Relaxed structures: ScP

In ScP, one P atom in 16 was replaced by Si or Ge. All runs used one cell of 32 atoms, in which the atoms and the lattice relaxed.

Si substituting for P in ScP (Fm-3m), 1 in 16, relaxed in PBEsol (VASP):
{"group": "Im-3m", "cell": {"a": 10.524}, "sites": [["P", "6b", 0, 0, 0.5], ["P", "24h", 0, 0.2501, 0.2501], ["Sc", "8c", 0.25, 0.25, 0.25], ["Sc", "12d", 0, 0.25, 0.5], ["Sc", "12e", 0, 0, 0.2539], ["Si", "2a", 0, 0, 0]]}

Ge substituting for P in ScP (Fm-3m), 1 in 16, relaxed in PBEsol (VASP):
{"group": "Im-3m", "cell": {"a": 10.53}, "sites": [["Ge", "2a", 0, 0, 0], ["P", "6b", 0, 0, 0.5], ["P", "24h", 0, 0.2502, 0.2502], ["Sc", "8c", 0.25, 0.25, 0.25], ["Sc", "12d", 0, 0.25, 0.5], ["Sc", "12e", 0, 0, 0.2547]]}
